Relaxed structures: In2Te

In In2Te, every In atom was replaced by K, Ag or Tl. Each began in the structure of In2Te, and the atoms and the lattice relaxed within its symmetry.

K2Te (Cmcm), unstable to distortion according to a learned potential, relaxed in PBEsol (our DFT code):
{"group": "Cmcm", "cell": {"a": 5.835, "b": 11.004, "c": 7.087}, "sites": [["K", "4c", 0, 0.0395, 0.25], ["K", "4c", 0, 0.3073, 0.75], ["Te", "4c", 0, 0.3606, 0.25]]}

K2Te (started in Cmcm), unstable to distortion according to a learned potential, relaxed in r2SCAN (our DFT code):
{"group": "C2/m", "cell": {"a": 11.148, "b": 5.877, "c": 7.187, "beta": 90.02}, "sites": [["K", "4i", 0.0388, 0, 0.2502], ["K", "4i", 0.1907, 0.5, 0.2501], ["Te", "4i", 0.1406, 0.5, 0.7498]]}

Ag2Te (P63/mmc), unstable to distortion according to a learned potential, relaxed in PBEsol (our DFT code):
{"group": "P6_3/mmc", "cell": {"a": 5.033, "c": 5.912}, "sites": [["Ag", "2b", 0, 0, 0.25], ["Ag", "2c", "1/3", "2/3", 0.25], ["Te", "2d", "1/3", "2/3", 0.75]]}

Ag2Te (P63/mmc), unstable to distortion according to a learned potential, relaxed in LDA (VASP):
{"group": "P6_3/mmc", "cell": {"a": 4.98, "c": 5.834}, "sites": [["Ag", "2b", 0, 0, 0.25], ["Ag", "2c", "1/3", "2/3", 0.25], ["Te", "2d", "1/3", "2/3", 0.75]]}

Ag2Te (started in P63/mmc), unstable to distortion according to a learned potential, relaxed in r2SCAN (our DFT code):
{"group": "P-3m1", "cell": {"a": 5.085, "c": 6.174}, "sites": [["Ag", "2c", 0, 0, 0.25], ["Ag", "2d", "1/3", "2/3", 0.7499], ["Te", "2d", "1/3", "2/3", 0.2499]]}

Tl2Te (C2/m), held on the lattice of In2Te, relaxed in PBEsol (our DFT code):
{"group": "C2/m", "cell": {"a": 12.943, "b": 4.349, "c": 6.283, "beta": 90.93}, "sites": [["Te", "4i", 0.1216, 0.5, 0.6533], ["Tl", "4i", 0.0461, 0, 0.2438], ["Tl", "4i", 0.2257, 0.5, 0.1923]]}

Tl2Te (C2/m), held on the lattice of In2Te, relaxed in r2SCAN (our DFT code):
{"group": "C2/m", "cell": {"a": 13.147, "b": 4.394, "c": 6.389, "beta": 90.03}, "sites": [["Te", "4i", 0.1216, 0.5, 0.3438], ["Tl", "4i", 0.0452, 0, 0.7575], ["Tl", "4i", 0.2273, 0.5, 0.8024]]}
